Relaxed structures: PuSi2

In PuSi2, every Si atom was replaced by Ga or Ge. Each began in the structure of PuSi2, and the atoms and the lattice relaxed within its symmetry.

PuSi2 (P6/mmm), spin-polarized, not the ground state, relaxed in rMS-RPBEl (VASP):
{"group": "P6/mmm", "cell": {"a": 4.051, "c": 3.779}, "sites": [["Pu", "1a", 0, 0, 0], ["Si", "2d", "1/3", "2/3", 0.5]]}

PuSi2 (P6/mmm), spin-polarized, not the ground state, relaxed in HISS (our DFT code):
{"group": "P6/mmm", "cell": {"a": 4.045, "c": 4.05}, "sites": [["Pu", "1a", 0, 0, 0], ["Si", "2d", "1/3", "2/3", 0.5]]}

PuSi2 (P6/mmm), spin-polarized, not the ground state, relaxed in HSE06 (our DFT code):
{"group": "P6/mmm", "cell": {"a": 4.042, "c": 4.021}, "sites": [["Pu", "1a", 0, 0, 0], ["Si", "2d", "1/3", "2/3", 0.5]]}

PuGa2 (P6/mmm), spin-polarized, unstable to distortion according to a learned potential, relaxed in PBEsol (our DFT code):
{"group": "P6/mmm", "cell": {"a": 4.509, "c": 3.297}, "sites": [["Ga", "2d", "1/3", "2/3", 0.5], ["Pu", "1a", 0, 0, 0]]}

PuGa2 (P6/mmm), spin-polarized, unstable to distortion according to a learned potential, relaxed in LDA (our DFT code) (doubtful: it relaxed to a cell whose proportions differ from the given one's by over 8%):
{"group": "P6/mmm", "cell": {"a": 4.582, "c": 2.959}, "sites": [["Ga", "2d", "1/3", "2/3", 0.5], ["Pu", "1a", 0, 0, 0]]}

PuGe2 (P6/mmm), spin-polarized, not the ground state, relaxed in LDA (our DFT code):
{"group": "P6/mmm", "cell": {"a": 4.264, "c": 3.722}, "sites": [["Ge", "2d", "1/3", "2/3", 0.5], ["Pu", "1a", 0, 0, 0]]}

PuGe2 (P6/mmm), spin-polarized, not the ground state, relaxed in rMS-RPBEl (VASP):
{"group": "P6/mmm", "cell": {"a": 4.337, "c": 3.77}, "sites": [["Ge", "2d", "1/3", "2/3", 0.5], ["Pu", "1a", 0, 0, 0]]}

PuGe2 (P6/mmm), spin-polarized, not the ground state, relaxed in HISS (our DFT code):
{"group": "P6/mmm", "cell": {"a": 4.352, "c": 4.067}, "sites": [["Ge", "2d", "1/3", "2/3", 0.5], ["Pu", "1a", 0, 0, 0]]}
